Computed properties of Ti4PdPt3Sn3Si (R3m)

Ti4PdPt3Sn3Si was modelled from TiPtGe (F-43m) by replacing 25% of the Pt by Pd in an ordered pattern, then replacing Ge by Sn, then replacing 25% of the Sn by Si in an ordered pattern.

Method
VASP relaxed the cell in r2SCAN, with PBE PAW potentials (Si, Ti_sv, Pd, Sn_d, Pt), a 450 eV cutoff, Gaussian smearing of 0.02 eV. That geometry also served for the hybrid PBE0 (VASP). A copy was also relaxed with PBEsol (GPAW).

Computing times, on virtual CPUs of a shared Intel Xeon server
Method | k-points | One run
r2SCAN (VASP) | 5×5×5 | not given
PBEsol (GPAW) | 5×5×5 | 3.8 min on 4 CPUs
rSCAN (VASP) | 5×5×5 | not given
PBE0 (VASP) | 3×3×3 | not given
One run is the wall time to compute the 12-atom cell from scratch, at fixed geometry with those k-points, plus any analysis of its bands, orbitals and charges, which differs between methods.

Spin-orbit coupling is left out of the properties listed below, though the crystal holds Pt.

Properties
Property | Method and value
Band gap (eV) | r2SCAN gives 0.86, PBE0 gives 1.80, PBEsol gives 0.76
Formation energy (eV/atom) | r2SCAN gives −0.880, PBEsol gives −0.811
Volume per atom (Å³) | r2SCAN gives 18.99, PBEsol gives 18.63
Harmonic-mean electron mass (m_e) | r2SCAN gives 1.359, PBEsol gives 1.317
Harmonic-mean hole mass (m_e) | r2SCAN gives 0.73, PBEsol gives 0.77

In r2SCAN the gap is direct in this ordered cell; the valence edge is mainly Ti d; the conduction edge is mainly Ti d and Pt d.

Stability
At 0 K, the machine-learned potential PET-OMAD-S finds no imaginary vibration at the zone centre. Its r2SCAN energy of mixing from Ti4PdPt3Sn4 and Ti4PdPt3Si4 in the P-43m structure is +15 meV/atom.

Structure
The crystal is trigonal, R3m (No. 160, hexagonal axes), with a = 8.633 Å, c = 10.594 Å. Its sites are Ti 3a (0, 0, 0.9979), 9b (0.5006, 0.0013, 0.0004); Si 3a (0, 0, 0.5001); Sn 9b (0.3299, 0.1649, 0.1668); Pd 3a (0, 0, 0.2612); Pt 9b (0.0140, 0.5070, 0.2463).